Crystal record: Sb4Sc3BiSe6Te6 (Pm)

This crystal was derived from Sb2As2Se3Te3 (R3m; itself made from Bi2Sb2Se3Te3 by substitution) by replacing As by Sc, then replacing 25% of the Sc by Bi in an ordered pattern.

The geometry is from r2SCAN+D3(BJ) (VASP, 450 eV cutoff) under symmetry constraints. Values from the hybrid HSE06+D3 (VASP) follow a separate relaxation.

Computing times, on virtual CPUs of a shared Intel Xeon server
Method | k-points | One run
r2SCAN+D3(BJ) (VASP) | 5×3×1 | 7 min on 4 CPUs
MS0 (VASP) | 5×3×1 | 7.4 min on 2 CPUs
HSE06+D3 (VASP) | 3×2×1 | 9.6 min on 16 CPUs
One run is the wall time to compute the 20-atom cell from scratch, at fixed geometry with those k-points, plus any analysis of its bands, orbitals and charges, which differs between methods. Semilocal runs correct the energies, forces and stresses of HSE06+D3 (VASP) for a coarse k-mesh, and a single run's time leaves them out.

Spin-orbit coupling is left out of the properties listed below, though the crystal holds Bi, Sb and Te. HSE06+D3 (VASP): In tests on layered crystals, this functional mostly had a layer's own lattice within 1%, but put the layers 2 to 3% too far apart. The HSE06+D3 k-mesh is coarse, which can put its gap about 0.1 eV off.

The crystal is monoclinic (Pm). Its primitive cell in POSCAR format:
Sb4Sc3BiSe6Te6
1.0
-2.0463 -3.5443 0
-6.1631 3.5583 -0.0076
2.036 -1.1755 -19.7132
Bi Sc Se Sb Te
1 3 6 4 6
Direct
0 0.801 0.3986
0.5 0.298 0.4055
0 0.3044 0.9134
0.5 0.8039 0.9134
0 0.9971 0.9924
0.5 0.4971 0.9926
0.5 0.0182 0.4907
0 0.4776 0.4874
0 0.1285 0.332
0.5 0.588 0.3271
0 0.6972 0.0946
0.5 0.1967 0.0941
0 0.1999 0.5848
0.5 0.6968 0.5918
0.5 0.111 0.8321
0 0.6109 0.8322
0.5 0.8935 0.182
0 0.3922 0.1818
0 0.8953 0.6771
0.5 0.3926 0.6765

At 0 K, the machine-learned potential PET-OMAD-S+D3(BJ) finds no imaginary vibration in a supercell of 80 atoms. Its r2SCAN+D3(BJ) energy of mixing from Sb2Sc2Se3Te3 and Sb2Bi2Se3Te3 in the R3m structure is +13 meV/atom.

Method | Band gap (eV) | Formation energy (eV/atom) | Volume per atom (Å³) | Harmonic-mean electron mass (m_e)
r2SCAN+D3(BJ) | 0.70 | −0.786 | 28.71 | 0.249
HSE06+D3 | 0.92 | n/a | 28.48 | n/a

In r2SCAN+D3(BJ) the gap is nearly direct in this ordered cell; the valence edge is mainly Te p and Se p. The machine-learned potential PET-OMAD-S+D3(BJ) disagrees on the volume per atom, giving 26.16 Å³.